Relaxed structures: Sn3GeSi2N8

One point defect at a time was put into Sn3GeSi2N8: N vacancy (site 8 of 8); Si vacancy (site 1 of 2). The perfect cell has 28 atoms. Its lattice was held, and the atoms relaxed.

Sn3GeSi2N8 (Pm), relaxed in PBEsol (VASP):
{"group": "Pm", "cell": {"a": 8.1, "b": 3.17, "c": 8.328, "beta": 118.61}, "sites": [["Ge", "1a", 0.6147, 0, 0.7839], ["N", "1a", 0.3577, 0, 0.3154], ["N", "1a", 0.3584, 0, 0.6771], ["N", "1a", 0.6784, 0, 0.0335], ["N", "1a", 0.9957, 0, 0.6244], ["N", "1b", 0.2732, 0.5, 0.0064], ["N", "1b", 0.6415, 0.5, 0.2994], ["N", "1b", 0.7047, 0.5, 0.7367], ["N", "1b", 0.9874, 0.5, 0.289], ["Si", "1b", 0.4054, 0.5, 0.2418], ["Si", "1b", 0.745, 0.5, 0.1589], ["Sn", "1a", 0.1564, 0, 0.4078], ["Sn", "1a", 0.2561, 0, 0.8551], ["Sn", "1b", 0.8252, 0.5, 0.5705]]}

A neutral N vacancy (site 8 of 8) in Sn3GeSi2N8 (Pm), 28-atom cell, relaxed in PBEsol (VASP):
27
Lattice="0 -6.3407 0 8.3263 0 -0.1657 4.0199 3.1704 7.0321" pbc="T T T"
N 2.566 -4.772 0.011
N 5.299 -3.17 -0.004
N 2.566 -1.569 0.011
Sn 5.48 -4.874 1.093
Sn 5.48 -1.467 1.093
Si 2.345 -4.756 1.74
Si 2.345 -1.585 1.74
N 7.297 -4.75 2.065
N 7.297 -1.591 2.065
N 1.554 -3.17 2.178
N 1.554 0 2.185
N 3.931 -4.755 2.432
N 3.931 -1.585 2.432
Ge 8.103 -3.17 2.645
Ge 8.09 0 2.606
Si 4.37 -1.576 4.096
Si 4.37 1.576 4.096
N 5.148 -3.17 4.412
N 8.253 0 4.417
N 8.245 -3.17 4.512
N 5.186 0 4.461
N 2.929 -1.604 5.031
N 2.929 1.604 5.031
Sn 10.122 0 5.149
Sn 10.104 -3.17 5.356
Sn 6.642 -3.17 5.79
Sn 6.804 0 5.829

A neutral Si vacancy (site 1 of 2) in Sn3GeSi2N8 (Pm), 28-atom cell, spin-polarized, relaxed in PBEsol (VASP):
27
Lattice="0 -6.3407 0 8.3263 0 -0.1657 4.0199 3.1704 7.0321" pbc="T T T"
N 2.657 -4.751 0.219
N 2.464 -1.581 0.168
Sn 5.567 -4.752 0.886
Sn 5.328 -1.581 1.028
N 7.463 -4.751 1.685
Si 2.362 -1.581 1.894
N 7.188 -1.58 1.859
Ge 8.003 -3.143 2.484
Ge 8.003 -0.017 2.484
N 4.5 -4.752 2.618
N 1.506 -2.888 2.632
N 3.981 -1.581 2.565
N 1.506 -0.275 2.633
N 8.023 -3.277 4.327
Si 4.362 -1.581 4.282
N 8.023 0.123 4.328
Si 4.438 1.589 4.331
N 5.128 -3.151 4.71
Sn 10.014 -3.156 4.737
N 5.128 -0.012 4.711
Sn 10.014 -0.008 4.738
N 2.879 1.589 5.012
N 11.233 -1.582 5.054
Sn 6.851 -3.156 5.994
Sn 6.851 -0.005 5.994
N 9.147 -3.184 6.785
N 9.148 0.021 6.786
